Relaxed structures: WMoP3As

The amount of Se in WMoP3As was varied, by putting it in place of one As atom in cells of 36 and 24 atoms. In each cell the atoms and the lattice relaxed.

Se substituting for As in WMoP3As (Cm), 16.7% Se, relaxed in PBE (GPAW):
36
Lattice="0.652 4.8456 6.6371 0.652 -4.8456 6.6371 8.691 0 0.0834" pbc="T T T"
Se 1.022 0 0.208
W 6.292 0 2.075
P 8.115 -1.622 2.733
P 3.771 0 2.679
P 8.115 1.622 2.733
P 5.646 -1.618 4.017
P 1.3 0 3.975
P 5.646 1.618 4.017
Mo 7.478 -3.232 4.73
Mo 3.126 -1.627 4.671
Mo 7.477 0 4.725
Mo 3.126 1.627 4.671
Mo 7.478 3.232 4.73
P 3.813 -3.205 6.464
P 8.137 -1.609 6.508
P 3.788 0 6.462
P 8.137 1.609 6.508
P 3.813 3.205 6.464
As 1.724 -1.601 6.825
As 1.724 1.601 6.825
As 6.069 -3.216 6.881
As 6.062 0 6.871
As 6.069 3.216 6.881
W 2.6 -3.224 8.653
W 6.943 -1.608 8.711
W 2.601 0 8.672
W 6.943 1.608 8.711
W 2.6 3.224 8.653
P 4.423 -1.609 9.338
P 4.423 1.609 9.338
P 8.77 0 9.371
P 1.95 -1.621 10.596
P 1.95 1.621 10.596
P 6.286 0 10.654
Mo 3.769 0 11.354
P 8.72 0 13.139

Se substituting for As in WMoP3As (Cm), 25% Se, relaxed in PBE (GPAW):
24
Lattice="0 6.4707 0 3.6952 -3.2354 -6.5935 -8.6936 0 -0.0826" pbc="T T T"
As -3.93 0 -6.484
Se -3.975 3.235 -6.464
As 0.427 -1.606 -6.438
As 0.427 1.606 -6.438
W -3.05 -1.612 -4.657
W -3.05 1.612 -4.657
W 1.297 0 -4.596
W 1.297 3.235 -4.605
P -5.574 -1.61 -4.013
P -1.229 0 -3.983
P -5.574 1.61 -4.013
P -1.223 3.235 -4.008
P -3.706 0 -2.715
P 0.643 1.622 -2.673
P -3.694 3.235 -2.701
P 0.643 4.849 -2.673
Mo -6.226 0 -2
Mo -1.872 1.603 -2.006
Mo -6.206 3.235 -2.033
Mo -1.872 4.868 -2.006
P -5.529 1.64 -0.256
P -5.529 4.831 -0.256
P -1.272 0 -0.221
P -1.202 3.235 -0.218
